Relaxed structures: Mg2Ni3Si

In Mg2Ni3Si, every Ni atom was replaced by Cu or Pt. Each began in the structure of Mg2Ni3Si, and the atoms and the lattice relaxed within its symmetry.

Mg2Ni3Si (R-3m), relaxed in MS-PBEl (VASP):
{"group": "R-3m", "cell": {"a": 4.964, "c": 11.009}, "sites": [["Mg", "6c", 0, 0, 0.3745], ["Ni", "9d", 0, 0.5, 0.5], ["Si", "3a", 0, 0, 0]]}

Mg2Cu3Si (R-3m), relaxed in PBEsol (GPAW):
{"group": "R-3m", "cell": {"a": 4.975, "c": 11.725}, "sites": [["Cu", "9d", 0, 0.5, 0.5], ["Mg", "6c", 0, 0, 0.3746], ["Si", "3a", 0, 0, 0]]}

Mg2Cu3Si (R-3m), relaxed in MS-PBEl (VASP):
{"group": "R-3m", "cell": {"a": 4.991, "c": 11.749}, "sites": [["Cu", "9d", 0, 0.5, 0.5], ["Mg", "6c", 0, 0, 0.3746], ["Si", "3a", 0, 0, 0]]}

Mg2Pt3Si (R-3m), relaxed in MS-PBEl (VASP):
{"group": "R-3m", "cell": {"a": 5.397, "c": 11.332}, "sites": [["Mg", "6c", 0, 0, 0.3742], ["Pt", "9d", 0, 0.5, 0.5], ["Si", "3a", 0, 0, 0]]}

Mg2Pt3Si (R-3m), held on the lattice of Mg2Ni3Si, relaxed in r2SCAN (VASP):
{"group": "R-3m", "cell": {"a": 4.947, "c": 10.967}, "sites": [["Mg", "6c", 0, 0, 0.3764], ["Pt", "9d", 0, 0.5, 0.5], ["Si", "3a", 0, 0, 0]]}

Mg2Pt3Si (R-3m), held on the lattice of Mg2Ni3Si, relaxed in PBEsol (GPAW):
{"group": "R-3m", "cell": {"a": 4.942, "c": 10.975}, "sites": [["Mg", "6c", 0, 0, 0.3767], ["Pt", "9d", 0, 0.5, 0.5], ["Si", "3a", 0, 0, 0]]}

Mg2Pt3Si (R-3m), held on the lattice of Mg2Ni3Si, relaxed in MS-PBEl (VASP):
{"group": "R-3m", "cell": {"a": 4.964, "c": 11.009}, "sites": [["Mg", "6c", 0, 0, 0.3767], ["Pt", "9d", 0, 0.5, 0.5], ["Si", "3a", 0, 0, 0]]}
